Computed properties of NaNSe3 (R-3c)

This crystal was modelled from NaNO3 (R-3c) by replacing O by Se.

VASP relaxed the cell in PBEsol, with PBE PAW potentials (N, Na_pv, Se), a 520 eV cutoff, Gaussian smearing of 0.1 eV.

Computing times, on virtual CPUs of a shared server
Method | k-points | One run
PBEsol (VASP) | 6×6×6 | 4.2 min on 2 CPUs
r2SCAN (VASP) | 6×6×6 | 7.6 min on 4 CPUs
HSE06 (VASP) | 3×3×3 | 17 min on 4 CPUs
One run is the wall time to compute the 10-atom cell from scratch, at fixed geometry with those k-points, plus any analysis of its bands, orbitals and charges, which differs between methods.

The cell's proportions changed by 48% as it relaxed. A machine-learned potential finds that this structure, once disturbed, distorts and gains at least 64 meV per atom. The density of states is a broadened average over interpolated bands, and can be 20% or more from the value at the Fermi level itself.

Trigonal, R-3c (No. 167, hexagonal axes), with a = 5.722 Å, c = 27.311 Å
N 6a (0, 0, 1/4)
Se 18e (0, 0.6775, 1/4)
Na 6b (0, 0, 0)

At 0 K, PBEsol finds it unstable against strain. In PBEsol it is unstable against its elements.

Property | PBEsol
Formation energy (eV/atom) | 0.204
Volume per atom (Å³) | 25.81
Density of states at E_F (states/eV per atom) | 0.72
Highest phonon at Γ (cm⁻¹) | 690

It has no band gap in PBEsol, and the states at the Fermi level are mainly Se p. Local-orbital revPBE in the program SIESTA disagrees on the volume per atom, giving 28.71 Å³. The machine-learned potential MACE-MPA-0 has no result, as it relaxes the crystal to another structure.